Ru3Rh2Al5 (P2/m)

This crystal was derived from Ru3Ni2Al5 (P2/m; itself made from RuAl by substitution) by replacing Ni by Rh.

We optimised the atoms and lattice with plane-wave r2SCAN, keeping the symmetry. For comparison we relaxed it with the hybrid HSE06 and PBEsol.

Computing times, on virtual CPUs of a shared Intel Xeon server
Method | k-points | One run
r2SCAN | 5×10×5 | 98 s on 1 CPU
PBEsol | 5×10×5 | 83 s on 1 CPU
r2SCAN+rVV10 | 5×10×5 | 59 s on 1 CPU
HSE06 | 5×10×5 | 2.4 min on 4 CPUs
One run is the wall time to compute the 10-atom cell from scratch, at fixed geometry with those k-points, plus any analysis of its bands, orbitals and charges, which differs between methods.

The resistivity is only the part that phonons cause in a perfect, ordered crystal, by the Boltzmann equation with harmonic phonons and no thermal expansion. In tests, half of 74 compounds measured 1.1 to 2 times r2SCAN's value, or 1.2 to 2.1 times PBEsol's, in part from their defects. A quarter measured more, carbides often several times as much, and a few about a third less than was computed. The mean over directions is the inverse of the mean conductivity, and is near a polycrystal's value. HSE06 tends to make a metal's bands too wide and its moments too large, so a GGA is often nearer to measurement.

data_Ru3Rh2Al5
_symmetry_space_group_name_H-M 'P2/m'
_symmetry_Int_Tables_number 10
_cell_length_a 6.664
_cell_length_b 2.975
_cell_length_c 6.667
_cell_angle_alpha 90
_cell_angle_beta 90.06
_cell_angle_gamma 90
loop_
_atom_site_label
_atom_site_fract_x
_atom_site_fract_y
_atom_site_fract_z
Al1 0 0 0
Al2 0.1999 0 0.5957
Al3 0.3962 0 0.2046
Rh1 0.6966 0.5 0.0999
Ru1 0.097 0.5 0.297
Ru2 0.5 0.5 0.5

Method | Formation energy (eV/atom) | Volume per atom (Å³) | Resistivity from phonons at 300 K (mean over directions), in μΩ cm | Bulk modulus (GPa)
r2SCAN | −0.934 | 13.22 | 8.43 | n/a
HSE06 | −1.098 | 13.09 | n/a | n/a
PBEsol | −0.845 | 13.13 | 8.94 | 217

It has no band gap in r2SCAN, and the states at the Fermi level are mainly Ru d. It has none in HSE06 either.

At 0 K, r2SCAN finds no imaginary vibration in a supercell of 160 atoms.